Relaxed structures: In2Al3P2As3

Films of In2Al3P2As3 with (11-20) faces were cut to different thicknesses. Each has the bulk's composition, and bare surfaces. Indices refer to the conventional cell of the ordered crystal (R3m). The in-plane lattice was held at the bulk's, and all atoms relaxed.

The (11-20) surface of In2Al3P2As3 (R3m), 4.1 Å film, relaxed in PBEsol (Quantum ESPRESSO):
20
Lattice="16.78 -0.0005 0 -0.9866 6.9786 0 0 0 15.0355" pbc="T T F"
As 15.504 1.109 6.072
P 4.672 6.793 6.236
As 8.841 2.684 6.276
As 1.913 4.07 6.26
P 11.712 5.363 6.488
Al 13.449 0.475 7.219
In -0.386 3.275 7.23
Al 2.657 6.184 7.241
In 6.536 1.935 7.25
Al 9.627 4.748 7.313
Al 10.12 1.258 7.722
Al 3.151 2.694 7.795
Al 12.956 3.964 7.816
In 6.043 5.425 7.785
In -0.88 6.764 7.806
P 12.206 1.874 8.548
As 2.406 0.581 8.775
P 5.165 3.304 8.799
As 8.348 6.173 8.759
As 15.011 4.598 8.963

The (11-20) surface of In2Al3P2As3 (R3m), 6.1 Å film, relaxed in PBEsol (Quantum ESPRESSO):
30
Lattice="16.78 -0.0005 0 -0.9866 6.9786 0 0 0 17.0709" pbc="T T F"
As 15.62 0.911 6.098
P 4.838 6.598 6.234
As 9.081 2.477 6.299
As 2.14 3.859 6.288
P 11.817 5.266 6.457
In -0.374 3.305 6.747
In 6.572 1.944 6.813
Al 2.664 6.151 6.925
Al 13.384 0.503 6.967
Al 9.615 4.752 6.971
In 16.512 0.185 8.535
As 2.393 0.56 8.535
Al 9.839 1.632 8.535
P 12.234 1.892 8.535
Al 2.851 3.035 8.535
P 5.227 3.254 8.535
Al 12.551 4.327 8.535
As 15.005 4.603 8.535
In 5.69 5.754 8.535
As 8.327 6.152 8.535
Al 13.384 0.503 10.104
Al 9.615 4.752 10.1
Al 2.664 6.151 10.146
In 6.572 1.944 10.258
In -0.374 3.305 10.324
P 11.817 5.266 10.614
As 9.081 2.477 10.772
As 2.14 3.859 10.783
P 4.838 6.598 10.837
As 15.62 0.911 10.973

The (11-20) surface of In2Al3P2As3 (R3m), 8.1 Å film, relaxed in PBEsol (Quantum ESPRESSO):
40
Lattice="16.78 -0.0005 0 -0.9866 6.9786 0 0 0 19.1064" pbc="T T F"
As 15.576 0.932 5.998
P 4.868 6.595 6.194
As 9.058 2.49 6.285
As 2.117 3.86 6.267
P 11.834 5.258 6.528
In 6.596 1.896 6.946
In -0.361 3.24 6.857
Al 2.742 6.1 7.009
Al 13.442 0.472 7.096
Al 9.663 4.699 7.118
In 16.654 0.083 8.266
Al 9.881 1.557 8.415
Al 2.893 2.948 8.419
In 5.797 5.682 8.386
Al 12.63 4.253 8.504
As 2.473 0.496 8.581
P 12.25 1.846 8.599
P 5.242 3.222 8.592
As 15.065 4.557 8.626
As 8.398 6.104 8.632
As 15.559 1.067 10.48
As 8.891 2.615 10.475
As 1.979 3.985 10.525
P 11.756 5.336 10.507
P 4.749 6.711 10.514
Al 13.124 0.764 10.602
In 6.29 2.193 10.721
Al 9.387 5.046 10.692
Al 2.399 6.437 10.688
In 16.16 3.572 10.84
Al 10.156 1.209 11.988
Al 12.949 3.962 12.01
Al 3.236 2.611 12.097
In 6.103 5.385 12.16
In -0.855 6.73 12.25
P 12.327 1.769 12.578
As 2.61 0.37 12.839
As 8.565 5.98 12.821
P 5.362 3.106 12.913
As 15.082 4.421 13.108
